Crystal record: ScHfPtPd (F-43m)

This crystal was built from MgHfPtPd (F-43m) by replacing Mg by Sc.

Method
Structure relaxed by r2SCAN in our DFT code. Relaxed separately: PBEsol (our DFT code).

Computing times, on virtual CPUs of a shared AMD EPYC server
Method | k-points | One run
r2SCAN (our DFT code) | 10×10×10 | 35 s on 1 CPU
PBEsol (our DFT code) | 10×10×10 | 19 s on 1 CPU
TM (VASP) | 10×10×10 | not given
r2SCAN+D3(BJ)-ATM (our DFT code) | 10×10×10 | 19 s on 1 CPU
HSE06 (our DFT code) | 8×8×8 | 35 s on 4 CPUs
PBEsol+DMFT (w2dynamics) | 16×16×16 | not given
One run is the wall time to compute the 4-atom cell from scratch, at fixed geometry with those k-points, plus any analysis of its bands, orbitals and charges, which differs between methods. DMFT's k-points and times are for primitive cells, which can have fewer atoms, and one run covers its bands and all the iterations of its loop.

The plasma energy is the unscreened one, from the bands' slopes on the Fermi surface, which was sampled on a fine grid of its own, and not on the k-mesh. It is not the plasmon's energy, which is shifted by transitions between bands. Among metals that have been measured, Drude fits to optical data mostly come within 10% of such values for simple and noble metals. They are up to about 40% lower for transition metals and their compounds, and lower still for strongly correlated ones. Spin-orbit coupling can matter with Hf and Pt: in tests on metals with 5d elements, it lowered the plasma energy by 5% typically and 17% at most. The product ρλ of resistivity and mean free path follows from the Fermi surface alone, which was sampled on a fine grid of its own, and not on the k-mesh. It assumes one mean free path λ for all electrons, and gives neither ρ nor λ by itself. The smaller it is, the less resistivity a thin film's or wire's surfaces add. As a guide to real films it is rough: among metals that have been measured, fits to resistivity against thickness match it for some, and are larger for most, at times tenfold. Spin-orbit coupling can matter with Hf and Pt: in tests on W and Pt, it raised ρλ by 10 to 25%.

Structure
The crystal is cubic (F-43m). Its primitive cell in fractional coordinates:
a, b, c = 4.666, 4.666, 4.666 Å; α, β, γ = 60°, 60°, 60°
Sc 0 0 0
Pd 0.75 0.75 0.75
Hf 0.5 0.5 0.5
Pt 0.25 0.25 0.25

Properties
Formation energy (eV/atom): r2SCAN gives −0.992, PBEsol gives −0.935
Volume per atom (Å³): r2SCAN gives 17.96, PBEsol gives 17.56
Drude plasma energy (mean over directions), in eV: r2SCAN gives 5.71, PBEsol gives 5.81
Resistivity times mean free path, ρλ (mean over directions), in 10⁻¹⁶ Ω m²: r2SCAN gives 8.5, PBEsol gives 7.9

It has no band gap in r2SCAN, and the states at the Fermi level are mainly Hf d and Sc d. It has none in HSE06 either. Dynamical mean-field theory (PBEsol+DMFT in w2dynamics; U = 5.1 eV and J = 0.7 eV on Pd d) describes the paramagnet at 600 K. Such results depend on U and J. The paramagnet is a Fermi liquid. It has a mass enhancement of 1.0 and no large unscreened d moment.

Stability
At 0 K, PBEsol finds no imaginary vibration at the zone centre, though the machine-learned potential SevenNet-l3i5 finds it unstable, with imaginary vibration at the zone centre (down to 74i cm⁻¹).